Relaxed structures: LaGaO3

Shear strain was applied to LaGaO3 between [100] and [010]. The strain is the decrease of the right angle between them, in hundredths of a radian. Only the atoms relaxed in the strained cells.

LaGaO3 (Pnma), relaxed in BEEF-vdW (VASP):
{"group": "Pnma", "cell": {"a": 5.601, "b": 7.904, "c": 5.579}, "sites": [["Ga", "4a", 0, 0, 0], ["La", "4c", 0.0315, 0.75, 0.4929], ["O", "4c", 0.0146, 0.25, 0.0758], ["O", "8d", 0.2154, 0.0405, 0.7161]]}

LaGaO3 (Pnma), +1.2% shear strain between [100] and [010], relaxed in PBEsol (our DFT code):
{"group": "P2_1/c", "cell": {"a": 7.766, "b": 5.5, "c": 5.497, "beta": 90.69}, "sites": [["Ga", "2a", 0, 0, 0], ["Ga", "2b", 0.5, 0, 0], ["La", "4e", 0.2497, 0.5068, 0.0277], ["O", "4e", 0.0396, 0.7236, 0.777], ["O", "4e", 0.2501, 0.0734, 0.9882], ["O", "4e", 0.4603, 0.7191, 0.7818]]}

LaGaO3 (Pnma), +1.2% shear strain between [100] and [010], relaxed in BEEF-vdW (VASP):
{"group": "P2_1/c", "cell": {"a": 7.904, "b": 5.58, "c": 5.601, "beta": 90.69}, "sites": [["Ga", "2a", 0, 0, 0], ["Ga", "2b", 0.5, 0, 0], ["La", "4e", 0.2499, 0.0071, 0.5311], ["O", "4e", 0.0405, 0.2176, 0.2827], ["O", "4e", 0.2502, 0.5759, 0.4854], ["O", "4e", 0.4592, 0.2152, 0.286]]}

LaGaO3 (Pnma), +1.2% shear strain between [100] and [010], relaxed in r2SCAN (our DFT code):
{"group": "P2_1/c", "cell": {"a": 7.782, "b": 5.522, "c": 5.501, "beta": 90.69}, "sites": [["Ga", "2a", 0, 0, 0], ["Ga", "2b", 0.5, 0, 0], ["La", "4e", 0.2496, 0.5053, 0.0199], ["O", "4e", 0.0372, 0.7308, 0.7695], ["O", "4e", 0.2502, 0.0694, 0.9915], ["O", "4e", 0.4629, 0.7238, 0.777]]}

LaGaO3 (Pnma), +2.4% shear strain between [100] and [010], relaxed in PBEsol (our DFT code):
{"group": "P2_1/c", "cell": {"a": 7.767, "b": 5.5, "c": 5.497, "beta": 91.38}, "sites": [["Ga", "2a", 0, 0, 0], ["Ga", "2b", 0.5, 0, 0], ["La", "4e", 0.2495, 0.5068, 0.0269], ["O", "4e", 0.0397, 0.7269, 0.7735], ["O", "4e", 0.2503, 0.0736, 0.9883], ["O", "4e", 0.46, 0.7175, 0.7836]]}

LaGaO3 (Pnma), +2.4% shear strain between [100] and [010], relaxed in BEEF-vdW (VASP):
{"group": "P2_1/c", "cell": {"a": 7.905, "b": 5.58, "c": 5.601, "beta": 91.38}, "sites": [["Ga", "2a", 0, 0, 0], ["Ga", "2b", 0.5, 0, 0], ["La", "4e", 0.2497, 0.0071, 0.5314], ["O", "4e", 0.0404, 0.2191, 0.2809], ["O", "4e", 0.2503, 0.576, 0.4855], ["O", "4e", 0.459, 0.2141, 0.2875]]}

LaGaO3 (Pnma), +2.4% shear strain between [100] and [010], relaxed in r2SCAN (our DFT code):
{"group": "P2_1/c", "cell": {"a": 7.783, "b": 5.522, "c": 5.502, "beta": 91.38}, "sites": [["Ga", "2a", 0, 0, 0], ["Ga", "2b", 0.5, 0, 0], ["La", "4e", 0.2492, 0.505, 0.0139], ["O", "4e", 0.0374, 0.7456, 0.7543], ["O", "4e", 0.2503, 0.0694, 0.9936], ["O", "4e", 0.4631, 0.7221, 0.7786]]}

LaGaO3 (Pnma), +3.6% shear strain between [100] and [010], relaxed in PBEsol (our DFT code):
{"group": "P2_1/c", "cell": {"a": 7.768, "b": 5.5, "c": 5.497, "beta": 92.06}, "sites": [["Ga", "2a", 0, 0, 0], ["Ga", "2b", 0.5, 0, 0], ["La", "4e", 0.2492, 0.5068, 0.0253], ["O", "4e", 0.0399, 0.7315, 0.7687], ["O", "4e", 0.2504, 0.0739, 0.9885], ["O", "4e", 0.4598, 0.7165, 0.7848]]}

LaGaO3 (Pnma), +3.6% shear strain between [100] and [010], relaxed in BEEF-vdW (VASP):
{"group": "P2_1/c", "cell": {"a": 7.906, "b": 5.58, "c": 5.601, "beta": 92.06}, "sites": [["Ga", "2a", 0, 0, 0], ["Ga", "2b", 0.5, 0, 0], ["La", "4e", 0.2496, 0.0073, 0.5305], ["O", "4e", 0.0408, 0.2223, 0.2773], ["O", "4e", 0.2505, 0.5765, 0.4855], ["O", "4e", 0.4586, 0.2134, 0.2887]]}
